Relaxed structures: Lu2NbVO8

One point defect at a time was put into Lu2NbVO8: Lu vacancy (site 1 of 2); Li interstitial. The perfect cell has 24 atoms. Its lattice was held, and the atoms relaxed.

A neutral Lu vacancy (site 1 of 2) in Lu2NbVO8 (I-4), 24-atom cell, spin-polarized, relaxed in PBEsol:
23
Lattice="-2.5235 2.5235 5.4161 2.5235 -2.5235 5.4161 5.0471 5.0471 0" pbc="T T T"
O 1.035 1.656 1.574
O 3.817 3.358 1.882
Lu 2.524 5.047 2.733
V 5.047 2.524 2.784
O -0.894 1.366 3.574
O 0.894 3.681 3.574
O 4.252 1.439 3.843
O 5.842 3.608 3.843
O 1.594 1.199 4.43
O 3.374 3.949 4.519
Nb 2.504 -2.436 5.391
Lu 0.002 0.077 5.434
Nb 2.543 2.436 5.391
Lu -0.002 4.97 5.434
O -1.299 1.606 6.288
O 1.299 3.441 6.288
O 3.964 1.655 6.386
O 6.13 3.392 6.386
O 1.489 0.868 6.99
O 3.754 4.213 7.298
V 2.524 0 8.04
O 0.929 1.324 9.847
O 4.197 3.622 9.935

A neutral Li interstitial in Lu2NbVO8 (I-4), 24-atom cell, spin-polarized, relaxed in PBEsol:
25
Lattice="-2.5235 2.5235 5.4161 2.5235 -2.5235 5.4161 5.0471 5.0471 0" pbc="T T T"
Lu 2.422 2.435 0.025
Nb 5.002 5.062 0.079
O 1.038 1.585 1.766
O 3.695 3.452 1.767
Lu 2.423 0 2.766
O 4.128 1.359 3.62
O 5.765 3.688 3.62
O -1.012 1.324 3.668
O 0.81 3.723 3.668
O 1.56 1.172 4.483
O 3.302 3.848 4.579
Li 4.946 2.524 4.959
Lu 4.947 5.136 5.442
Nb 2.367 2.509 5.495
O 3.845 1.659 6.297
O 6.047 3.388 6.297
O -1.242 1.63 6.442
O 1.04 3.417 6.442
O 1.284 0.939 7.183
O 3.674 4.118 7.183
V 2.423 5.047 7.973
V 2.423 0 8.157
Lu 4.946 2.524 8.181
O 0.761 1.351 9.899
O 4.067 3.723 9.995
